Relaxed structures: TbPdIn

Films of TbPdIn with (10-10) faces were cut to different thicknesses. Each has the bulk's composition, and bare surfaces. The in-plane lattice was held at the bulk's, and all atoms relaxed.

TbPdIn (P-62m), spin-polarized, relaxed in PBEsol:
{"group": "P-62m", "cell": {"a": 7.604, "c": 3.816}, "sites": [["In", "3g", 0, 0.2595, 0.5], ["Pd", "1a", 0, 0, 0], ["Pd", "2d", "1/3", "2/3", 0.5], ["Tb", "3f", 0, 0.5917, 0]]}

The (10-10) surface of TbPdIn (P-62m), 6.6 Å film, spin-polarized, relaxed in PBEsol:
9
Lattice="3.816 0 0 0 7.6038 0 0 0 18.3779" pbc="T T F"
Tb 0 5.443 6.672
Pd 1.908 7.587 7.192
In 1.908 2.779 7.315
Tb 0 0.726 9.189
Pd 0 3.77 9.189
In 1.908 5.708 9.189
In 1.908 2.779 11.063
Pd 1.908 7.587 11.186
Tb 0 5.443 11.706
